Computed properties of MgPd2 (Fd-3m)

This crystal was built from MgIr2 (Fd-3m) by replacing Ir by Pd.

We optimised the atoms and lattice with plane-wave r2SCAN in our DFT code, keeping the symmetry. For comparison we relaxed it with PBEsol (our DFT code).

Computing times, on virtual CPUs of a shared AMD EPYC server
Method | k-points | One run
r2SCAN (our DFT code) | 9×9×9 | 29 s on 1 CPU
PBEsol (our DFT code) | 9×9×9 | 11 s on 1 CPU
r2SCAN+SOC (our DFT code) | 9×9×9 | 49 s on 1 CPU
MS0 (VASP) | 9×9×9 | not given
HSE06 (our DFT code) | 7×7×7 | 53 s on 4 CPUs
HISS (our DFT code) | 7×7×7 | 70 s on 4 CPUs
One run is the wall time to compute the 6-atom cell from scratch, at fixed geometry with those k-points, plus any analysis of its bands, orbitals and charges, which differs between methods.

A machine-learned potential finds that this structure, once disturbed, distorts and gains at least 130 meV per atom. The plasma energy is the unscreened one, from the bands' slopes on the Fermi surface, which was sampled on a fine grid of its own, and not on the k-mesh. It is not the plasmon's energy, which is shifted by transitions between bands. Among metals that have been measured, Drude fits to optical data mostly come within 10% of such values for simple and noble metals. They are up to about 40% lower for transition metals and their compounds, and lower still for strongly correlated ones. The product ρλ of resistivity and mean free path follows from the Fermi surface alone, which was sampled on a fine grid of its own, and not on the k-mesh. It assumes one mean free path λ for all electrons, and gives neither ρ nor λ by itself. The smaller it is, the less resistivity a thin film's or wire's surfaces add. As a guide to real films it is rough: among metals that have been measured, fits to resistivity against thickness match it for some, and are larger for most, at times tenfold.

Property | Method and value
Formation energy (eV/atom) | r2SCAN gives −0.405, PBEsol gives −0.402
Volume per atom (Å³) | r2SCAN gives 16.87, PBEsol gives 16.62
Drude plasma energy (mean over directions), in eV | r2SCAN gives 6.28, PBEsol gives 6.10
Resistivity times mean free path, ρλ (mean over directions), in 10⁻¹⁶ Ω m² | r2SCAN gives 8.5, PBEsol gives 8.5

It has no band gap in r2SCAN, and the states at the Fermi level are mainly Pd d. It has none in HSE06 or HISS either.

A sample of this composition has been made, with a cell that fits Pnma (Wannek et al., 2001).

At 0 K, the machine-learned potential MACE-MPA-0 finds it unstable, with imaginary vibration at the zone centre (down to 54i cm⁻¹).

The crystal is cubic, Fd-3m (No. 227, origin choice 1), with a = 7.398 Å. Its sites are Mg 8a (0, 0, 0); Pd 16d (0.125, 0.125, 0.625).